Relaxed structures: SiO2

In SiO2, one Si atom in 18 (site 1 of 2) was replaced by Nb or Re. All runs used one cell of 54 atoms, in which the atoms and the lattice relaxed.

Nb substituting for Si (site 1 of 2) in SiO2 (C2/c), 1 in 18, spin-polarized, relaxed in HSE06:
54
Lattice="-5.6233 0 6.905 7.103 -7.5211 0.0419 7.103 7.5211 0.0419" pbc="T T T"
O 5.298 -3.635 0.299
O 12.506 -0.825 0.542
O 5.748 1.413 0.499
Si 1.396 1.233 1.126
Si 8.698 -1.289 1.216
Si 8.48 3.657 1.244
O 6.926 -6.42 1.446
O 9.222 0.214 1.435
O 1.722 -2.325 1.541
O 1.849 2.735 1.493
O 4.176 -1.363 1.685
O 4.396 3.339 1.748
Si 5.697 -7.398 1.768
Nb 5.697 -2.498 1.768
Si 5.697 2.391 1.768
O 6.998 3.339 1.788
O 7.218 -1.363 1.851
O 9.672 -2.325 1.995
O 9.546 2.735 2.043
O 4.468 -6.42 2.09
O 2.173 0.214 2.101
Si 2.696 -1.289 2.32
Si 2.914 3.657 2.292
Si 9.999 1.233 2.41
O -1.111 -0.825 2.994
O 5.646 1.413 3.037
O 6.096 -3.635 3.238
O 2.736 -1.589 3.906
O 2.851 3.42 3.89
O 9.709 0.926 3.968
Si -1.353 -1.151 4.553
Si 5.681 1.273 4.632
Si 5.767 -3.724 4.814
O -0.947 -2.691 4.818
O -2.909 -0.921 4.932
O 6.135 -0.23 4.995
O 4.203 -3.432 5.089
Si 2.886 -2.511 5.221
Si -4.217 -0.001 5.179
O 1.563 1.57 5.22
O 4.208 1.57 5.222
O -1.013 2.292 5.23
O 6.784 2.292 5.212
Si 2.886 2.498 5.221
O 1.568 -3.432 5.352
O -0.364 -0.23 5.446
O 8.68 -0.921 5.51
Si 0.004 -3.724 5.628
O 6.718 -2.691 5.624
Si 0.09 1.273 5.809
Si 7.124 -1.151 5.888
O 3.035 -1.589 6.535
O -3.938 0.926 6.473
O 2.92 3.42 6.551

Nb substituting for Si (site 1 of 2) in SiO2 (C2/c), 1 in 18, spin-polarized, relaxed in PBEsol:
54
Lattice="-5.6084 0 6.8857 7.0742 -7.4319 0.0337 7.0742 7.4319 0.0337" pbc="T T T"
O 5.25 -3.644 0.315
O 12.394 -0.851 0.529
O 5.786 1.39 0.488
Si 1.394 1.278 1.112
Si 8.646 -1.211 1.212
Si 8.44 3.673 1.241
O 6.89 -6.343 1.388
O 9.126 0.324 1.382
O 1.674 -2.19 1.49
O 1.777 2.816 1.461
O 4.175 -1.309 1.63
O 4.367 3.329 1.664
Si 5.672 -7.33 1.755
Nb 5.672 -2.476 1.755
Si 5.672 2.377 1.755
O 6.978 3.329 1.846
O 7.169 -1.309 1.88
O 9.671 -2.19 2.02
O 9.567 2.816 2.05
O 4.454 -6.343 2.122
O 2.218 0.324 2.128
Si 2.698 -1.211 2.298
Si 2.904 3.673 2.269
Si 9.95 1.278 2.399
O -1.049 -0.851 2.981
O 5.559 1.39 3.022
O 6.094 -3.644 3.196
O 2.732 -1.543 3.883
O 9.613 0.953 3.95
O 2.881 3.398 3.869
Si -1.346 -1.196 4.536
Si 5.641 1.199 4.617
Si 5.742 -3.743 4.778
O -1.006 -2.765 4.78
O -2.907 -0.922 4.883
O 6.061 -0.339 4.92
O 4.184 -3.412 5.07
O 1.546 1.523 5.134
Si 2.868 -7.419 5.198
Si 2.868 -2.478 5.198
O -1.068 2.153 5.178
O 6.803 2.153 5.218
Si 2.868 2.463 5.198
O 1.552 -3.412 5.326
O 4.19 1.523 5.261
O 8.643 -0.922 5.513
O -0.325 -0.339 5.476
Si -0.006 -3.743 5.618
O 6.742 -2.765 5.616
Si 0.095 1.199 5.779
Si 7.082 -1.196 5.86
O -3.877 0.953 6.446
O 3.004 -1.543 6.513
O 2.855 3.398 6.527

Nb substituting for Si (site 1 of 2) in SiO2 (C2/c), 1 in 18, spin-polarized, relaxed in r2SCAN:
54
Lattice="-5.5896 0 6.8648 7.0274 -7.3034 0.0147 7.0274 7.3034 0.0147" pbc="T T T"
O 5.199 -3.599 0.285
O 12.316 -0.839 0.486
O 5.726 1.351 0.468
Si 1.378 1.315 1.098
Si 8.596 -1.133 1.177
Si 8.379 3.663 1.208
O 9.035 0.41 1.328
O 6.845 -6.216 1.371
O 1.741 2.859 1.415
O 1.618 -2.067 1.46
O 4.127 -1.263 1.617
Si 5.63 -7.196 1.731
Nb 5.63 -2.431 1.731
Si 5.63 2.332 1.731
O 4.328 3.277 1.66
O 7.133 -1.263 1.845
O 6.932 3.277 1.802
O 9.642 -2.067 2.002
O 9.519 2.859 2.047
O 4.416 -6.216 2.091
O 2.225 0.41 2.134
Si 2.664 -1.133 2.285
Si 2.881 3.663 2.254
Si 9.882 1.315 2.364
O -1.056 -0.839 2.976
O 5.534 1.351 2.994
O 6.061 -3.599 3.177
O 2.828 3.352 3.838
O 2.688 -1.506 3.854
O 9.549 0.945 3.898
Si -1.351 -1.229 4.511
Si 5.59 1.119 4.574
Si 5.691 -3.735 4.742
O -1.032 -2.803 4.715
O -2.894 -0.923 4.879
O 5.975 -0.425 4.862
O 4.146 -3.367 5.024
O 1.519 1.484 5.122
O -1.101 2.025 5.124
Si 2.835 -7.296 5.163
Si 2.835 -2.436 5.163
O 4.152 1.484 5.205
O 6.771 2.025 5.202
Si 2.835 2.422 5.163
O 1.524 -3.367 5.303
O 8.564 -0.923 5.448
O -0.305 -0.425 5.465
Si -0.02 -3.735 5.585
O 6.703 -2.803 5.611
Si 7.021 -1.229 5.816
Si 0.08 1.119 5.752
O -3.879 0.945 6.429
O 2.983 -1.506 6.473
O 2.842 3.352 6.489

Nb substituting for Si (site 1 of 2) in SiO2 (C2/c), 1 in 18, spin-polarized, relaxed in r2SCAN+rVV10:
54
Lattice="-5.5666 0 6.8344 6.9667 -7.1596 -0.0112 6.9667 7.1596 -0.0112" pbc="T T T"
O 5.139 -3.565 0.265
O 12.175 -0.846 0.434
O 5.704 1.309 0.441
Si 8.514 -1.039 1.139
Si 1.363 1.361 1.077
Si 8.297 3.659 1.172
O 6.778 -6.078 1.314
O 8.908 0.521 1.252
O 8.64 -4.235 1.356
O 1.55 -1.912 1.41
O 4.084 -1.204 1.569
O 4.274 3.236 1.594
Si 5.575 -7.061 1.697
Nb 5.575 -2.385 1.697
Si 5.575 2.292 1.697
O 7.066 -1.204 1.826
O 6.876 3.236 1.801
O 2.51 -4.235 2.039
O 9.6 -1.912 1.985
O 4.372 -6.078 2.081
O 2.242 0.521 2.143
Si 2.853 3.659 2.222
Si 2.636 -1.039 2.256
Si 9.787 1.361 2.318
O -1.025 -0.846 2.961
O 5.446 1.309 2.954
O 6.012 -3.565 3.13
O 2.65 -1.45 3.812
O 9.426 0.956 3.835
O 2.803 3.309 3.795
Si -1.354 -1.273 4.479
Si 5.515 1.026 4.522
O 5.883 4.299 4.634
Si 5.625 -3.734 4.685
O -2.885 -0.926 4.846
O 5.864 -0.538 4.764
O 4.095 -3.327 4.979
O 1.483 1.426 5.048
Si 2.792 -7.149 5.115
Si 2.792 -2.389 5.115
O -1.15 1.865 5.056
Si 2.792 2.372 5.115
O 4.101 1.426 5.181
O 6.733 1.865 5.173
O 1.489 -3.327 5.25
O 8.469 -0.926 5.383
Si -0.041 -3.734 5.544
O -0.28 -0.538 5.465
O -0.299 4.299 5.595
Si 0.069 1.026 5.707
Si 6.937 -1.273 5.75
O 2.934 -1.45 6.417
O -3.843 0.956 6.395
O 2.78 3.309 6.434

Re substituting for Si (site 1 of 2) in SiO2 (C2/c), 1 in 18, spin-polarized, relaxed in HSE06:
54
Lattice="-5.5041 0 6.8272 7.0352 -7.5593 0.108 7.0352 7.5593 0.108" pbc="T T T"
O 5.079 -3.562 0.419
O 5.371 1.543 0.571
O 12.297 -0.797 0.677
Si 1.432 1.194 1.102
Si 8.567 -1.305 1.298
Si 8.492 3.662 1.253
O 6.875 -6.439 1.418
O 1.944 2.679 1.442
O 1.886 -2.386 1.494
O 9.192 0.161 1.507
O 6.926 3.473 1.569
O 4.261 -1.215 1.737
Si 5.659 -7.412 1.815
Re 5.659 -2.475 1.815
Si 5.659 2.513 1.815
O 7.057 -1.215 1.893
O 9.432 -2.386 2.136
O 2.126 0.161 2.122
O 4.392 3.473 2.06
O 4.444 -6.439 2.211
O 9.374 2.679 2.187
Si 2.751 -1.305 2.332
Si 2.826 3.662 2.376
Si 9.887 1.194 2.528
O -0.978 -0.797 2.953
O 5.947 1.543 3.059
O 6.239 -3.562 3.211
O 2.716 -1.648 3.911
O 2.598 3.373 3.947
O 9.558 0.853 4.069
Si -1.27 -1.158 4.497
Si 5.744 1.294 4.626
Si 5.797 -3.717 4.771
O -0.828 -2.686 4.77
O -2.851 -1.001 4.786
O 4.215 -3.486 4.996
O 6.198 -0.205 4.999
O 4.187 1.493 4.986
O -0.87 2.326 5.028
Si 2.907 -2.562 5.228
Si 2.907 2.439 5.228
Si 2.907 7.486 5.228
O 6.684 2.326 5.429
O 1.6 -3.486 5.461
O -0.384 -0.205 5.458
O 1.627 1.493 5.471
Si 0.017 -3.717 5.686
O 6.642 -2.686 5.687
O 8.665 -1.001 5.671
Si 0.07 1.294 5.83
Si 7.085 -1.158 5.96
O -3.744 0.853 6.388
O 3.099 -1.648 6.546
O 3.216 3.373 6.51

Re substituting for Si (site 1 of 2) in SiO2 (C2/c), 1 in 18, spin-polarized, relaxed in PBEsol:
54
Lattice="-5.4093 0 6.7226 6.9442 -7.4534 0.1309 6.9442 7.4534 0.1309" pbc="T T T"
O 4.9 -3.487 0.478
O 5.104 1.628 0.604
O 12.022 -0.759 0.725
Si 1.451 1.231 1.063
Si 8.434 3.674 1.212
O 6.782 -6.285 1.322
Si 8.423 -1.218 1.308
O 1.963 2.742 1.333
O 1.943 -2.249 1.353
O 9.083 0.257 1.441
O 6.828 3.549 1.399
Si 5.592 -7.265 1.812
Re 5.592 -2.411 1.812
O 4.3 -1.026 1.779
O 6.884 -1.026 1.844
Si 5.592 2.588 1.812
O 2.101 0.257 2.182
O 4.356 3.549 2.224
O 4.402 -6.285 2.301
O 9.241 -2.249 2.27
Si 2.761 -1.218 2.315
O 9.221 2.742 2.29
Si 2.75 3.674 2.411
Si 9.732 1.231 2.56
O -0.839 -0.759 2.898
O 6.079 1.628 3.019
O 6.284 -3.487 3.145
O 2.639 -1.664 3.87
O 2.397 3.26 3.94
O 9.328 0.805 4.072
Si -1.212 -1.203 4.413
Si 5.717 1.212 4.533
O -0.791 -2.757 4.636
Si 5.769 -3.741 4.691
O 4.119 1.362 4.748
O 4.129 6.382 4.741
O 6.153 -0.318 4.849
O -0.786 2.169 4.812
O 4.173 -3.547 4.882
Si 2.887 -2.595 5.173
Si 2.887 2.321 5.173
Si 2.887 7.327 5.173
O 1.602 -3.547 5.463
O -0.379 -0.318 5.497
O 6.561 2.169 5.534
O 1.655 1.362 5.598
O 1.645 6.382 5.604
Si 0.006 -3.741 5.655
O 6.565 -2.757 5.71
Si 0.058 1.212 5.812
Si 6.987 -1.203 5.933
O -3.554 0.805 6.274
O 3.378 3.26 6.405
O 3.135 -1.664 6.476

Re substituting for Si (site 1 of 2) in SiO2 (C2/c), 1 in 18, spin-polarized, relaxed in r2SCAN:
54
Lattice="-5.395 0 6.6711 6.9183 -7.3398 0.1238 6.9183 7.3398 0.1238" pbc="T T T"
O 4.865 -3.432 0.457
O 5.083 1.608 0.589
O 11.978 -0.735 0.703
Si 1.438 1.263 1.049
Si 8.396 3.663 1.191
O 6.752 -6.154 1.299
O 1.911 -2.143 1.312
Si 8.417 -1.149 1.274
O 1.95 2.771 1.29
O 9.055 0.328 1.387
O 6.801 3.515 1.377
Si 5.57 -7.129 1.792
Re 5.57 -2.354 1.792
O 4.26 -0.98 1.806
O 6.879 -0.98 1.777
Si 5.57 2.562 1.792
O 2.084 0.328 2.196
O 4.338 3.515 2.206
O 4.387 -6.154 2.284
O 9.228 -2.143 2.271
Si 2.722 -1.149 2.309
O 9.189 2.771 2.293
Si 2.743 3.663 2.392
Si 9.701 1.263 2.534
O -0.839 -0.735 2.88
O 6.057 1.608 2.994
O 6.274 -3.432 3.126
O 2.585 -1.652 3.838
O 2.384 3.206 3.9
O 9.297 0.782 4.022
Si -1.208 -1.231 4.372
Si 5.689 1.145 4.485
Si 5.742 -3.733 4.646
O -0.786 -2.783 4.557
O 4.101 1.318 4.701
O -0.798 2.064 4.75
O 4.117 6.256 4.705
O 4.151 -3.52 4.808
O 6.112 -0.387 4.776
Si 2.872 -2.579 5.127
Si 2.872 2.27 5.127
Si 2.872 7.192 5.127
O 1.593 -3.52 5.446
O -0.368 -0.387 5.478
O 6.542 2.064 5.504
O 1.628 6.256 5.549
Si 0.002 -3.733 5.609
O 1.643 1.318 5.553
O 6.53 -2.783 5.698
Si 0.055 1.145 5.769
Si 6.952 -1.231 5.883
O -3.553 0.782 6.233
O 3.159 -1.652 6.416
O 3.36 3.206 6.354

Re substituting for Si (site 1 of 2) in SiO2 (C2/c), 1 in 18, spin-polarized, relaxed in r2SCAN+rVV10:
54
Lattice="-5.3304 0 6.5559 6.856 -7.2191 0.1383 6.856 7.2191 0.1383" pbc="T T T"
O 4.765 -3.371 0.488
O 4.968 1.622 0.599
O 11.815 -0.714 0.729
Si 1.436 1.297 1.019
O 6.685 -6.005 1.24
O 1.918 -2.02 1.228
O 1.951 2.811 1.221
Si 8.338 3.659 1.17
Si 8.355 -1.07 1.256
O 8.996 0.408 1.333
O 6.736 3.526 1.31
O 6.805 -0.88 1.707
Si 5.523 -6.983 1.777
Re 5.523 -2.28 1.777
O 4.242 -0.88 1.848
Si 5.523 2.573 1.777
O 2.051 0.408 2.222
O 4.311 3.526 2.245
O 4.362 -6.005 2.314
O 9.129 -2.02 2.326
Si 2.692 -1.07 2.298
O 9.095 2.811 2.333
Si 2.708 3.659 2.385
Si 9.611 1.297 2.535
O -0.768 -0.714 2.825
O 6.079 1.622 2.956
O 6.282 -3.371 3.066
O 2.502 -1.647 3.792
O 2.305 3.133 3.859
O 9.168 0.753 3.99
Si -1.172 -1.266 4.289
O -0.747 -2.82 4.441
Si 5.656 1.073 4.403
Si 5.712 -3.734 4.56
O 4.061 1.235 4.567
O -0.752 1.94 4.609
O 4.085 6.095 4.597
O 4.116 -3.534 4.682
O 6.076 -0.468 4.657
Si 2.858 -2.585 5.055
Si 2.858 2.191 5.055
Si 2.858 7.036 5.055
O 1.6 -3.534 5.429
O -0.36 -0.468 5.453
O 1.656 1.235 5.544
O 6.469 1.94 5.502
O 1.631 6.095 5.514
Si 0.004 -3.734 5.55
O 6.463 -2.82 5.669
Si 0.06 1.073 5.707
Si 6.889 -1.266 5.822
O -3.451 0.753 6.121
O 3.215 -1.647 6.318
O 3.412 3.133 6.251
